Magnetic moments of Fe2BiSb2O7 (P21)

The starting structure is that of Mn2Bi3O7 (Cmc21), with Mn replaced by Fe, and the Bi on one of its sites replaced by Sb.

VASP relaxed the atoms and the lattice in PBE+U, with PBE PAW potentials (O, Fe_pv, Sb, Bi), a 520 eV cutoff, Gaussian smearing of 0.05 eV, U = 5.3 eV on Fe d and 4×4×4 k-points along the computed cell's own vectors. r2SCAN was run once at that geometry, with no U, from the same starting spins. The spins are collinear and spin–orbit coupling is left out, so no moment has an orbital part. An atom's moment is the part within a sphere round it, so the atoms' moments needn't add up to the cell's. In a test, such moments on V to Ni lay typically 0.2 to 0.4 μB from measured ordered moments. In a test, a search of spin orders like the one below ended with antiparallel spins for three in four known antiferromagnets, and with parallel ones for seven in eight ferromagnets.

Computing times, on virtual CPUs of a shared Intel Xeon server
Method | k-points | Work | Runs | Total CPU time
PBE+U (VASP) | 4×4×4 | 1 cell of 24 atoms, relaxed | 30 | 67 h
r2SCAN (VASP) | 4×4×4 | 1 cell of 24 atoms, fixed geometry | 1 | 3.9 h
A total includes any relaxation, mostly from another method's geometry, and further runs for band edges, spin states, other properties or references, whose cells and meshes can differ.

A machine-learned potential finds that the relaxed structure, once disturbed, distorts and gains about 48 meV per atom or more. The atoms moved far, or the cell changed much in shape, as it relaxed. So its bonds may not be those of the starting structure. The PBE+U formation energy is against the pure elements, each relaxed by the same method but with no U on Fe. It includes the fitted corrections of Wang et al. (2021) that the Materials Project uses: −0.687 eV for each O and −2.256 eV for each Fe. In a test on known compounds, such values lay typically 0.05 eV per atom from measured enthalpies, and over 0.18 in one case of ten. It doesn't show whether the crystal is stable against other compounds.

The crystal is monoclinic (P21). Its 24-atom cell in POSCAR format:
Fe2BiSb2O7
1.0
9.6854 -3.2272 0
9.5308 2.7091 0
0 0 5.8641
O Fe Sb Bi
14 4 4 2
Direct
0.6594 0.3456 0.4487
0.3406 0.6544 0.9487
0.9911 0.4292 0.595
0.6699 0.9006 0.4855
0.0089 0.5708 0.095
0.3301 0.0994 0.9855
0.5582 0.6882 0.7102
0.3763 0.3486 0.7635
0.4418 0.3118 0.2102
0.6237 0.6514 0.2635
0.037 0.1199 0.7478
0.9411 0.8877 0.7506
0.963 0.8801 0.2478
0.0589 0.1123 0.2506
0.3485 0.8587 0.0097
0.1735 0.6267 0.0017
0.6515 0.1413 0.5097
0.8265 0.3733 0.5017
0.9769 0.4064 0.95
0.5528 0.078 0.9781
0.0231 0.5936 0.45
0.4472 0.922 0.4781
0.2147 0.7902 0.5892
0.7853 0.2098 0.0892

Spin moments in μB, in the same order of atoms:
PBE+U: 0.11 0.11 0.04 0.00 0.04 0.00 0.04 0.05 0.04 0.05 0.08 0.07 0.08 0.07 −3.71 4.24 −3.71 4.24 0.01 0.00 0.01 0.00 0.01 0.01
r2SCAN: 0.12 0.12 0.04 −0.01 0.04 −0.01 0.02 0.03 0.02 0.03 0.10 0.07 0.10 0.07 −3.61 4.03 −3.61 4.03 0.01 0.01 0.01 0.01 0.02 0.02

Property | Method and value
Net spin moment of the 24-atom cell | PBE+U gives 2.00 μB, r2SCAN gives 1.77 μB
Formation energy | PBE+U gives −1.575 eV/atom
Volume | PBE+U gives 13.93 Å³ per atom

In PBE+U the state given has antiparallel spins that don't cancel, and a gap at the computed k-points. Its spins started with sizes of 5 μB on Fe. The crystal was first relaxed from a start with parallel spins, and two other patterns of signs were then tried at that geometry. The lower lay 12 meV per atom of Fe below the first state, so it was relaxed in its turn and is the one given. The first had parallel spins, with a net moment of 16.86 μB for this cell. An order that wasn't tried may lie lower. The relaxation kept the symmetry of the atoms and their starting spins. Any distortions of under 0.02 Å were then averaged out. The crystal started in the space group Cmc21 and ended in P21. That change may belong to this one state at 0 K, and need not be seen in a sample.